Crystal record: Ca2HFBr2 (P-4m2)

This crystal was modelled from Ba2HFBr2 (P-4m2) by replacing Ba by Ca.

How was it computed?
The geometry is from HSE06 (our DFT code, 420 eV cutoff) under symmetry constraints. Single-point runs followed with MVS (VASP). Values from r2SCAN (our DFT code) and the machine-learned potential PET-MAD-S 1.6 follow a separate relaxation.

Computing times, on virtual CPUs of a shared AMD EPYC server
Method | k-points | One run
HSE06 (our DFT code) | 5×5×3 | 42 s on 1 CPU
r2SCAN (our DFT code) | 5×5×3 | 15 s on 1 CPU
MVS (VASP) | 5×5×3 | not given
MS2 (VASP) | 5×5×3 | not given
r2SCANh (our DFT code) | 4×4×2 | 58 s on 1 CPU
HSE06+BSE (VASP) | 7×7×5 | not given
PET-MAD-S 1.6 | n/a | under 1 s on 1 CPU
One run is the wall time to compute the 6-atom cell from scratch, at fixed geometry with those k-points, plus any analysis of its bands, orbitals and charges, which differs between methods. Semilocal runs correct the energies, forces and stresses of r2SCANh (our DFT code) for a coarse k-mesh, and a single run's time leaves them out. The time of a method with +BSE in its name includes its semilocal bands and screening, but not the run whose gap it borrows.

The cell's proportions changed by 30% as it relaxed. The formation energy's elemental references include the Br2 molecule. MVS is the meta-GGA “made very simple”, a forerunner of SCAN.

Where are the atoms?
The crystal is tetragonal, P-4m2 (No. 115), with a = 3.848 Å, c = 8.837 Å. Its sites are H 1a (0, 0, 0); F 1b (1/2, 1/2, 0); Br 2g (1/2, 0, 0.305); Ca 2g (0, 1/2, 0.148). Ca has 4 Br at 3.06, 2 F at 2.33 and 2 H at 2.33 Å.

What does the calculation predict?
Property | Method and value
Band gap (eV) | HSE06 gives 5.60, r2SCAN gives 4.80, MVS gives 5.31
Formation energy (eV/atom) | HSE06 gives −2.324, r2SCAN gives −2.473, PET-MAD-S 1.6 gives −2.476
Volume per atom (Å³) | HSE06 gives 21.81, r2SCAN gives 20.46, PET-MAD-S 1.6 gives 20.12
Bulk modulus (GPa) | PET-MAD-S 1.6 gives 30
Harmonic-mean electron mass (m_e) | HSE06 gives 0.555, r2SCAN gives 0.661, MVS gives 0.732
Harmonic-mean hole mass (m_e) | r2SCAN gives 1.44, MVS gives 2.05
Shear modulus (GPa) | PET-MAD-S 1.6 gives 20
Debye temperature from elasticity (K) | PET-MAD-S 1.6 gives 289
Highest TO phonon at Γ (cm⁻¹) | PET-MAD-S 1.6 gives 949

In HSE06 the gap is direct. Excitons were added by the Bethe-Salpeter equation (HSE06+BSE, in VASP), on r2SCAN bands moved rigidly to the gap of HSE06. In tests, such excitons' binding energies lay 10 to 90% above those of published calculations. The ions are held still. In a polar crystal their screening weakens the real binding, at times severalfold if it is well under 1 eV. The equation's k-mesh and limited bands can put its refractive index 5% off, or 10% near the absorption edge. HSE06's gap is often 1 to 3 eV too narrow in a wide-gap crystal, and about 1 eV in a thin film, which puts the excitons too low by as much, and an index up to 15% too high. In HSE06+BSE, the lowest direct exciton's binding energy is 0.82 eV, the lowest bright exciton's energy is 4.78 eV and the mean refractive index at 589 nm is 1.92. The binding energy counts from the smallest direct gap, and that exciton is bright. The cohesive energies that follow leave out zero-point motion and spin-orbit coupling. Auxiliary-field quantum Monte Carlo (AFQMC, in our DFT code with VASP) gives a cohesive energy of 4.03 ± 0.08 eV/atom at the HSE06 geometry, while PBEsol gives 4.05, r2SCAN gives 4.08, Hartree-Fock gives 3.08 and the RPA on Hartree-Fock's orbitals gives 3.85.

What is known of its stability?
At 0 K, PBEsol in our DFT code finds no imaginary vibration at the zone centre.